Crystal record: MoSbAs (Cmc21)

This crystal was built from MoPAs (Cmc21; itself made from WP2 by substitution) by replacing P by Sb.

Method
r2SCAN: meta-GGA DFT, gave the structure
PBEsol: plane-wave DFT, relaxed for itself
PET-MAD-S 1.6: machine-learned potential, relaxed for itself
HSE06: hybrid DFT, relaxed for itself

Computing times, on virtual CPUs of a shared AMD EPYC server
Method | k-points | One run
r2SCAN | 12×12×7 | 2.7 min on 1 CPU
PBEsol | 12×12×7 | 92 s on 1 CPU
r2SCAN+rVV10 | 12×12×7 | 73 s on 1 CPU
HSE06 | 11×11×7 | 64 s on 12 CPUs
HISS | 11×11×7 | 72 s on 12 CPUs
PET-MAD-S 1.6 | n/a | under 1 s on 1 CPU
PBEsol+DMFT (w2dynamics) | 10×6×10 | not given
One run is the wall time to compute the 6-atom cell from scratch, at fixed geometry with those k-points, plus any analysis of its bands, orbitals and charges, which differs between methods. DMFT's k-points and times are for primitive cells, which can have fewer atoms, and one run covers its bands and all the iterations of its loop.

Structure
Orthorhombic, Cmc21 (No. 36), with a = 3.362 Å, b = 12.385 Å, c = 5.609 Å
Sb 4a (0, 0.0664, 0.876)
As 4a (0, 0.2084, 0.217)
Mo 4a (0, 0.6061, 0.491)

Properties
Formation energy (eV/atom): r2SCAN gives −0.021, PBEsol gives −0.049, PET-MAD-S 1.6 gives −0.036, HSE06 gives −0.071
Volume per atom (Å³): r2SCAN gives 19.46, PBEsol gives 18.96, PET-MAD-S 1.6 gives 19.59, HSE06 gives 18.98
Bulk modulus (GPa): PBEsol gives 134, PET-MAD-S 1.6 gives 129
Shear modulus (GPa): PBEsol gives 79, PET-MAD-S 1.6 gives 98
Debye temperature from elasticity (K): PBEsol gives 378, PET-MAD-S 1.6 gives 419
Highest TO phonon at Γ (cm⁻¹): r2SCAN gives 252, PBEsol gives 259, PET-MAD-S 1.6 gives 262

It has no band gap in r2SCAN. Dynamical mean-field theory (PBEsol+DMFT in w2dynamics; U = 3.7 eV and J = 0.53 eV on Mo d; a static U of 2 eV on As p and 2 eV on Sb p) describes the paramagnet at 600 K. Such results depend on U and J, and some true Mott insulators stay metals. The paramagnet is a Fermi liquid. It has a mass enhancement of 1.1 and no large unscreened d moment.

Stability
At 0 K, r2SCAN finds no imaginary vibration at the zone centre.